Orthorhombic AgFeSnO4 from first principles

The starting structure is that of NaFeSnO4 (Pmc21), with Na replaced by Ag.

VASP relaxed the atoms and the lattice in PBE+U, with PBE PAW potentials (O, Fe_pv, Ag, Sn_d), a 520 eV cutoff, Gaussian smearing of 0.05 eV, U = 5.3 eV on Fe d and 7×2×3 k-points along the computed cell's own vectors. r2SCAN was run once at that geometry, with no U, from the same starting spins. The spins are collinear and spin–orbit coupling is left out, so no moment has an orbital part. An atom's moment is the part within a sphere round it, so the atoms' moments needn't add up to the cell's. In a test, such moments on V to Ni lay typically 0.2 to 0.4 μB from measured ordered moments. In a test, a search of spin orders like the one below ended with antiparallel spins for three in four known antiferromagnets, and with parallel ones for seven in eight ferromagnets.

Computing times, on virtual CPUs of a shared server
Method | k-points | Work | Runs | Total CPU time
PBE+U (VASP) | 7×2×3 | 1 cell of 28 atoms, relaxed | 6 | 6.8 h
r2SCAN (VASP) | 7×2×3 | 1 cell of 28 atoms, fixed geometry | 1 | 85 min
A total includes any relaxation, mostly from another method's geometry, and further runs for band edges, spin states, other properties or references, whose cells and meshes can differ.

The PBE+U formation energy is against the pure elements, each relaxed by the same method but with no U on Fe. It includes the fitted corrections of Wang et al. (2021) that the Materials Project uses: −0.687 eV for each O and −2.256 eV for each Fe. In a test on known compounds, such values lay typically 0.05 eV per atom from measured enthalpies, and over 0.18 in one case of ten. It doesn't show whether the crystal is stable against other compounds.

The crystal is orthorhombic, Pmc21 (No. 26), with a = 3.139 Å, b = 11.282 Å, c = 9.581 Å. These and the sites are of the conventional cell, and the computed one has 28 atoms.

Element | Site | Position | Spin moment in PBE+U (μB) | Spin moment in r2SCAN (μB)
O | 2a | 0, 0.6820, 0.4230 | −0.07 | −0.09
O | 2b | 1/2, 0.1733, 0.0693 | −0.17 | −0.21
O | 2a | 0, 0.3923, 0.2048 | 0.06 | 0.07
O | 2b | 1/2, 0.1021, 0.7974 | −0.15 | −0.20
O | 2a | 0, 0.0356, 0.5237 | −0.06 | −0.08
O | 2b | 1/2, 0.4666, 0.4753 | 0.15 | 0.20
O | 2a | 0, 0.7299, 0.1152 | 0.07 | 0.08
O | 2b | 1/2, 0.2397, 0.3912 | 0.18 | 0.22
Fe | 2a | 0, 0.3564, 0.4196 | 4.30 | 4.14
Fe | 2a | 0, 0.1331, 0.9342 | −4.29 | −4.13
Ag | 2a | 0, 0.1028, 0.2570 | −0.01 | −0.01
Ag | 2b | 1/2, 0.5914, 0.2417 | 0.00 | 0.00
Sn | 2b | 1/2, 0.1475, 0.5857 | −0.01 | −0.01
Sn | 2b | 1/2, 0.3602, 0.0619 | 0.01 | 0.01

Net spin moment of the 28-atom cell: PBE+U gives 0.00 μB, r2SCAN gives 0.00 μB
Formation energy: PBE+U gives −1.501 eV/atom
Volume: PBE+U gives 12.12 Å³ per atom

In PBE+U the state given has antiparallel spins that cancel, and a gap at the computed k-points. Its spins started with sizes of 5 μB on Fe. The crystal was first relaxed from a start with parallel spins, and two other patterns of signs were then tried at that geometry. The lower lay 7 meV per atom of Fe below the first state, so it was relaxed in its turn and is the one given. The first had parallel spins, with a net moment of 20.00 μB for this cell. So small a difference leaves the true order open. The relaxation kept the symmetry of the atoms and their starting spins. Any distortions of under 0.02 Å were then averaged out.